Computed properties of Cr4AlGeC2 (P-6m2)

The starting structure is that of Cr2AlC (P6_3/mmc), with 1/2 of the Al replaced by Ge in one ordered arrangement.

Method
PBEsol: plane-wave DFT (VASP), gave the structure
PET-OMat-S: machine-learned potential, relaxed for itself
LAK: meta-GGA DFT (VASP), at the PBEsol geometry

Computing times, on virtual CPUs of a shared server
Method | k-points | One run
PBEsol (VASP) | 14×14×3 | 64 s on 2 CPUs
LAK (VASP) | 14×14×3 | 4.6 min on 1 CPU
PET-OMat-S | n/a | under 1 s on 1 CPU
One run is the wall time to compute the 8-atom cell from scratch, at fixed geometry with those k-points, plus any analysis of its bands, orbitals and charges, which differs between methods.

The density of states is a broadened average over interpolated bands, and can be 20% or more from the value at the Fermi level itself. The properties listed below are for a state with no moment on Cr. The formation energy's elemental references include diamond-cubic C.

Structure
data_Cr4AlGeC2
_symmetry_space_group_name_H-M 'P-6m2'
_symmetry_Int_Tables_number 187
_cell_length_a 2.856
_cell_length_b 2.856
_cell_length_c 12.249
_cell_angle_alpha 90
_cell_angle_beta 90
_cell_angle_gamma 120
loop_
_atom_site_label
_atom_site_fract_x
_atom_site_fract_y
_atom_site_fract_z
C1 0 0 0.2543
Al1 0.6667 0.3333 0
Cr1 0.3333 0.6667 0.1704
Cr2 0.6667 0.3333 0.3406
Ge1 0.3333 0.6667 0.5

Properties
Property | Method and value
Formation energy (eV/atom) | PBEsol gives −0.192, PET-OMat-S gives −0.164
Volume per atom (Å³) | PBEsol gives 10.82, PET-OMat-S gives 11.17
Bulk modulus (GPa) | PET-OMat-S gives 173
Density of states at E_F (states/eV per atom) | PBEsol gives 0.89, LAK gives 0.75

It has no band gap in PBEsol, and the states at the Fermi level are mainly Cr d.

Stability
At 0 K, PET-OMat-S finds no imaginary vibration in a supercell of 32 atoms.